Hexagonal SrMnGe3O9 from first principles

The starting structure is that of BaTiSi3O9 (P-6c2), with Ti replaced by Mn, Si replaced by Ge, and Ba replaced by Sr.

Method
VASP relaxed the atoms and the lattice in PBE+U, with PBE PAW potentials (O, Mn_pv, Ge_d, Sr_sv), a 520 eV cutoff, Gaussian smearing of 0.05 eV, U = 3.9 eV on Mn d and 4×4×2 k-points along the computed cell's own vectors. r2SCAN was run once at that geometry, with no U, from the same starting spins. The spins are collinear and spin–orbit coupling is left out, so no moment has an orbital part. An atom's moment is the part within a sphere round it, so the atoms' moments needn't add up to the cell's. In a test, such moments on V to Ni lay typically 0.2 to 0.4 μB from measured ordered moments. In a test, a search of spin orders like the one below ended with antiparallel spins for three in four known antiferromagnets, and with parallel ones for seven in eight ferromagnets.

Computing times, on virtual CPUs of a shared server
Method | k-points | Work | Runs | Total CPU time
PBE+U (VASP) | 4×4×2 | 1 cell of 28 atoms, relaxed | 4 | 80 min
r2SCAN (VASP) | 4×4×2 | 1 cell of 28 atoms, fixed geometry | 1 | 44 min
A total includes any relaxation, mostly from another method's geometry, and further runs for band edges, spin states, other properties or references, whose cells and meshes can differ.

The PBE+U formation energy is against the pure elements, each relaxed by the same method but with no U on Mn. It includes the fitted corrections of Wang et al. (2021) that the Materials Project uses: −0.687 eV for each O and −1.668 eV for each Mn. In a test on known compounds, such values lay typically 0.05 eV per atom from measured enthalpies, and over 0.18 in one case of ten. It doesn't show whether the crystal is stable against other compounds.

Structure
The crystal is hexagonal (P-6c2). Its 28-atom cell in extended XYZ format, in Å:
28
Lattice="6.7245 0 0 -3.3622 5.8236 0 0 0 10.2019" pbc="T T T"
O 1.767 1.778 6.161
O 2.705 3.404 4.041
O 4.019 3.404 6.161
O 4.301 0.641 9.142
O 4.019 3.404 9.142
O 1.767 1.778 9.142
O 4.958 1.778 1.06
O 2.424 0.641 1.06
O 1.224 5.085 2.55
O 0.43 2.221 2.55
O -1.654 4.341 2.55
O -0.43 2.221 7.651
O 4.958 1.778 4.041
O 1.654 4.341 7.651
O -1.224 5.085 7.651
O 2.424 0.641 4.041
O 2.705 3.404 1.06
O 4.301 0.641 6.161
Mn 3.362 1.941 5.101
Mn 3.362 1.941 0
Ge 1.775 3.376 2.55
Ge 0.449 5.673 7.651
Ge -1.775 3.376 7.651
Ge -1.326 2.598 2.55
Ge -0.449 5.673 2.55
Ge 1.326 2.598 7.651
Sr 0 0 5.101
Sr 0 0 0

Spin moments in μB, in the same order of atoms:
PBE+U: −0.03 −0.03 −0.03 0.03 0.03 0.03 0.03 0.03 0.00 0.00 0.00 0.00 −0.03 0.00 0.00 −0.03 0.03 −0.03 3.07 −3.07 0.00 0.00 0.00 0.00 0.00 0.00 0.00 0.00
r2SCAN: 0.00 0.00 0.00 0.00 0.00 0.00 0.00 0.00 0.00 0.00 0.00 0.00 0.00 0.00 0.00 0.00 0.00 0.00 2.87 −2.87 0.00 0.00 0.00 0.00 0.00 0.00 0.00 0.00

Results
Property | Method and value
Net spin moment of the 28-atom cell | PBE+U gives 0.00 μB, r2SCAN gives 0.00 μB
Formation energy | PBE+U gives −2.244 eV/atom
Volume | PBE+U gives 14.27 Å³ per atom

In PBE+U the state given has antiparallel spins that cancel, and a gap at the computed k-points. Its spins started with sizes of 5 μB on Mn. The crystal was first relaxed from a start with parallel spins, and one other pattern of signs was then tried at that geometry. That lay 2 meV per atom of Mn below the first state, so it was relaxed in its turn and is the one given. The first had parallel spins, with a net moment of 6.00 μB for this cell. So small a difference leaves the true order open. The relaxation kept the symmetry of the atoms and their starting spins. Any distortions of under 0.02 Å were then averaged out.